Relaxed structures: Co2MnGa

A uniaxial stress strained Co2MnGa along [110]. Positive strain is tensile. The atoms and the rest of the lattice relaxed, so that the only stress is the imposed one.

Co2MnGa (Fm-3m), -1.5% uniaxial strain along [110], spin-polarized, relaxed in PBE (VASP):
{"group": "Immm", "cell": {"a": 3.981, "b": 4.029, "c": 5.789}, "sites": [["Co", "4j", 0, 0.5, 0.2499], ["Ga", "2a", 0, 0, 0], ["Mn", "2c", 0, 0, 0.5]]}

Co2MnGa (Fm-3m), -0.75% uniaxial strain along [110], spin-polarized, relaxed in PBE (VASP):
{"group": "Immm", "cell": {"a": 4.011, "b": 4.035, "c": 5.753}, "sites": [["Co", "4j", 0, 0.5, 0.2499], ["Ga", "2a", 0, 0, 0], ["Mn", "2c", 0, 0, 0.5]]}

Co2MnGa (Fm-3m), +0.75% uniaxial strain along [110], spin-polarized, relaxed in PBE (VASP):
{"group": "Immm", "cell": {"a": 4.048, "b": 4.072, "c": 5.681}, "sites": [["Co", "4j", 0, 0.5, 0.2499], ["Ga", "2a", 0, 0, 0], ["Mn", "2c", 0, 0, 0.5]]}

Co2MnGa (Fm-3m), +1.5% uniaxial strain along [110], spin-polarized, relaxed in PBE (VASP):
{"group": "Immm", "cell": {"a": 4.054, "b": 4.102, "c": 5.65}, "sites": [["Co", "4j", 0, 0.5, 0.2499], ["Ga", "2a", 0, 0, 0], ["Mn", "2c", 0, 0, 0.5]]}

Co2MnGa (Fm-3m), +1.5% uniaxial strain along [110], other dimensions held, spin-polarized, relaxed in PBE (VASP):
{"group": "Immm", "cell": {"a": 4.042, "b": 4.102, "c": 5.716}, "sites": [["Co", "4j", 0, 0.5, 0.2498], ["Ga", "2a", 0, 0, 0], ["Mn", "2c", 0, 0, 0.5]]}
